Relaxed structures: HfGeN2O

Films of HfGeN2O with (010) faces were cut to different thicknesses. Each has the bulk's composition, and bare surfaces. Indices refer to the conventional cell of the ordered crystal (Cc). The in-plane lattice was held at the bulk's, and all atoms relaxed.

HfGeN2O (Cc), relaxed in r2SCAN (VASP):
{"group": "Cc", "cell": {"a": 10.183, "b": 6.181, "c": 5.404, "beta": 90.51}, "sites": [["Ge", "4a", 0.3235, 0.3546, 0.6296], ["Hf", "4a", 0.1771, 0.1651, 0.1149], ["N", "4a", 0.2258, 0.1298, 0.7527], ["N", "4a", 0.2816, 0.3985, 0.3031], ["O", "4a", 0.4919, 0.2983, 0.6717]]}

HfGeN2O (Cc), relaxed in PBEsol (GPAW):
{"group": "Cc", "cell": {"a": 10.264, "b": 6.201, "c": 5.418, "beta": 90.51}, "sites": [["Ge", "4a", 0.324, 0.3545, 0.6294], ["Hf", "4a", 0.1767, 0.1647, 0.1143], ["N", "4a", 0.2252, 0.1298, 0.7522], ["N", "4a", 0.2819, 0.3969, 0.3014], ["O", "4a", 0.4923, 0.2962, 0.6747]]}

The (010) surface of HfGeN2O (Cc), 6.2 Å film, relaxed in r2SCAN (VASP):
20
Lattice="5.4047 -0.0045 0 -0.0837 10.1825 0 0 0 18.5549" pbc="T T F"
N 3.753 6.177 6.205
Ge 2.097 5.991 6.78
O 1.443 4.418 7.019
N 1.052 7.443 7.082
Ge 4.654 7.278 7.225
O 2.01 0.884 8.05
Hf 2.102 2.89 8.219
Hf 1.944 9.08 8.33
N 3.903 8.345 8.453
N 3.908 3.475 8.561
N 1.164 8.568 9.994
N 1.242 3.256 10.102
Hf 4.688 3.987 10.225
Hf 4.762 7.979 10.336
O 4.671 5.973 10.504
Ge 1.994 2.189 11.33
N 3.796 2.35 11.473
O 4.104 9.507 11.536
Ge 4.841 0.898 11.775
N 1.093 1.088 12.35

The (010) surface of HfGeN2O (Cc), 6.2 Å film, relaxed in PBEsol (GPAW):
20
Lattice="5.4177 -0.0039 0 -0.0827 10.2637 0 0 0 18.5549" pbc="T T F"
N 3.792 6.184 6.22
Ge 2.116 6.032 6.818
O 1.414 4.45 7.018
N 1.075 7.515 7.098
Ge 4.676 7.33 7.245
O 2.008 0.898 8.065
Hf 2.094 2.917 8.215
Hf 1.944 9.161 8.338
N 3.912 3.513 8.541
N 3.907 8.432 8.458
N 1.161 8.646 10.014
N 1.239 3.302 10.097
Hf 4.694 4.027 10.217
Hf 4.762 8.047 10.34
O 4.676 6.027 10.49
Ge 2.008 2.2 11.31
N 3.825 2.382 11.457
O 4.081 9.58 11.537
Ge 4.866 0.899 11.737
N 1.124 1.054 12.335

The (010) surface of HfGeN2O (Cc), 9.3 Å film, relaxed in r2SCAN (VASP):
30
Lattice="5.4047 -0.0045 0 -0.0837 10.1825 0 0 0 21.6418" pbc="T T F"
O 1.745 5.067 6.409
Hf 2.075 3.155 6.737
N 3.933 2.935 6.959
Ge 2.07 6.495 7.354
N 3.433 7.553 7.609
N 0.911 7.22 8.437
N 1.33 2.829 8.532
Hf 4.717 3.318 8.741
Ge 4.608 6.92 8.859
O 4.379 5.178 9.115
O 1.831 0.143 9.407
Hf 2.2 8.453 9.608
Ge 2.009 1.812 9.922
N 3.772 2.201 10.193
N 4.092 7.964 10.245
N 1.07 2.203 11.449
N 1.39 7.967 11.397
Ge 4.712 1.809 11.719
Hf 4.902 8.45 12.034
O 4.534 0.141 12.234
O 1.676 5.18 12.527
Ge 1.906 6.922 12.783
Hf 2.015 3.32 12.9
N 4.032 2.827 13.11
N 3.613 7.217 13.205
N 0.73 7.555 14.033
Ge 4.772 6.493 14.288
N 1.23 2.937 14.683
Hf 4.777 3.153 14.905
O 4.448 5.065 15.233

The (010) surface of HfGeN2O (Cc), 9.3 Å film, relaxed in PBEsol (GPAW):
30
Lattice="5.4177 -0.0039 0 -0.0827 10.2637 0 0 0 21.6418" pbc="T T F"
O 1.805 5.094 6.384
Hf 2.064 3.166 6.723
N 3.931 2.901 6.943
Ge 2.149 6.506 7.388
N 3.458 7.684 7.613
N 1.313 2.882 8.531
N 0.969 7.205 8.501
Hf 4.701 3.355 8.718
Ge 4.634 6.984 8.858
O 4.259 5.231 9.023
O 1.806 0.154 9.379
Hf 2.233 8.539 9.591
Ge 1.996 1.833 9.917
N 3.775 2.23 10.178
N 4.126 8.05 10.25
N 1.417 8.052 11.392
N 1.066 2.232 11.464
Ge 4.705 1.831 11.724
Hf 4.941 8.537 12.05
O 4.515 0.152 12.262
O 1.55 5.233 12.619
Ge 1.925 6.986 12.783
Hf 1.993 3.357 12.923
N 4.021 2.88 13.111
N 3.677 7.204 13.141
N 0.749 7.686 14.029
Ge 4.858 6.504 14.253
N 1.222 2.903 14.699
Hf 4.773 3.164 14.919
O 4.514 5.092 15.258

The (010) surface of HfGeN2O (Cc), 12.3 Å film, relaxed in r2SCAN (VASP):
40
Lattice="5.4047 -0.0045 0 -0.0837 10.1825 0 0 0 24.7287" pbc="T T F"
O 1.496 5.042 6.468
Hf 1.994 3.169 6.738
N 3.855 3.078 6.995
N 3.778 6.994 7.064
Ge 2.156 6.445 7.277
N 1.046 7.3 8.373
N 1.259 2.748 8.522
Ge 4.671 6.892 8.632
Hf 4.695 3.377 8.766
O 4.616 5.238 9.273
O 1.756 0.127 9.562
Hf 2.046 8.443 9.796
Ge 1.97 1.835 9.952
N 4.017 8.002 9.976
N 3.722 2.27 10.212
N 1.043 2.265 11.476
N 1.292 7.946 11.604
Ge 4.684 1.851 11.729
Hf 4.731 8.438 11.827
O 4.476 0.133 12.075
O 1.732 5.227 12.654
Hf 2.07 3.349 12.901
Ge 1.939 6.944 12.999
N 4.037 2.853 13.124
N 3.704 7.354 13.253
N 0.977 7.364 14.517
N 1.357 2.913 14.752
Ge 4.63 6.924 14.777
Hf 4.79 3.35 14.933
O 4.417 5.216 15.167
O 1.956 0.149 15.456
Hf 1.951 8.471 15.962
Ge 2.01 1.803 16.096
N 3.919 7.837 16.206
N 3.791 2.207 16.356
Ge 4.9 1.352 17.452
N 1.118 1.905 17.665
N 1.111 8.172 17.734
Hf 4.654 8.258 17.991
O 4.156 10.131 18.261

The (010) surface of HfGeN2O (Cc), 12.3 Å film, relaxed in PBEsol (GPAW):
40
Lattice="5.4177 -0.0039 0 -0.0827 10.2637 0 0 0 24.7287" pbc="T T F"
O 1.477 5.081 6.448
Hf 1.99 3.201 6.713
N 3.866 3.119 6.966
N 3.818 7.041 7.022
Ge 2.181 6.478 7.277
N 1.066 7.352 8.383
N 1.257 2.775 8.503
Ge 4.686 6.94 8.626
Hf 4.704 3.414 8.746
O 4.613 5.278 9.288
O 1.739 0.124 9.534
Hf 2.055 8.516 9.797
Ge 1.973 1.844 9.936
N 4.031 8.071 9.971
N 3.74 2.284 10.183
N 1.056 2.282 11.478
N 1.299 8.022 11.612
Ge 4.695 1.864 11.718
Hf 4.744 8.511 11.827
O 4.467 0.135 12.077
O 1.716 5.268 12.652
Hf 2.077 3.381 12.902
Ge 1.945 6.998 13.01
N 4.049 2.888 13.117
N 3.723 7.412 13.251
N 0.99 7.418 14.546
N 1.364 2.941 14.758
Ge 4.641 6.974 14.792
Hf 4.805 3.382 14.932
O 4.406 5.254 15.195
O 1.946 0.148 15.441
Hf 1.954 8.548 15.983
Ge 2.019 1.81 16.103
N 3.925 7.905 16.226
N 3.816 2.218 16.346
Ge 4.931 1.344 17.452
N 1.151 1.911 17.707
N 1.116 8.253 17.763
Hf 4.658 8.331 18.016
O 4.145 10.211 18.281
